Trigonal Y6NbS12 from first principles

This crystal was modelled from Y6NbO12 (R-3) by replacing O by S.

VASP relaxed the cell in r2SCAN, with PBE PAW potentials (S, Y_sv, Nb_sv), a 520 eV cutoff, Gaussian smearing of 0.1 eV. A copy was also relaxed with PBEsol (VASP).

Computing times, on virtual CPUs of a shared Intel Xeon server
Method | k-points | One run
r2SCAN (VASP) | 5×5×5 | 3.5 min on 16 CPUs
PBEsol (VASP) | 5×5×5 | 3 min on 8 CPUs
One run is the wall time to compute the 19-atom cell from scratch, at fixed geometry with those k-points, plus any analysis of its bands, orbitals and charges, which differs between methods.

A machine-learned potential finds that this structure, once disturbed, distorts and gains at least 22 meV per atom. The formation energy's elemental references include the S8 molecule. The density of states is a broadened average over interpolated bands, and can be 20% or more from the value at the Fermi level itself.

The crystal is trigonal (R-3). Its primitive cell in POSCAR format:
Y6NbS12
1.0
5.8671 3.3874 3.7362
-5.8671 3.3874 3.7362
0 -6.7748 3.7362
S Y Nb
12 6 1
Direct
0.5698 0.8211 0.4193
0.4302 0.1789 0.5807
0.8211 0.4193 0.5698
0.1789 0.5807 0.4302
0.4193 0.5698 0.8211
0.5807 0.4302 0.1789
0.0689 0.3143 0.9755
0.9311 0.6857 0.0245
0.3143 0.9755 0.0689
0.6857 0.0245 0.9311
0.9755 0.0689 0.3143
0.0245 0.9311 0.6857
0.3067 0.6323 0.1365
0.6933 0.3677 0.8635
0.6323 0.1365 0.3067
0.3677 0.8635 0.6933
0.1365 0.3067 0.6323
0.8635 0.6933 0.3677
0 0 0

Method | Formation energy (eV/atom) | Volume per atom (Å³) | Density of states within 0.4 eV of E_F (states/eV per atom)
r2SCAN | −2.012 | 23.45 | 0.49
PBEsol | −1.776 | 22.53 | 0.46

It has no band gap in r2SCAN, and the states at the Fermi level are mainly S p. The hybrid HSE06 in the program VASP has no result, as it failed a test of convergence.

At 0 K, the machine-learned potential MACE-MPA-0 finds it unstable, with imaginary vibration at the zone centre (down to 108i cm⁻¹).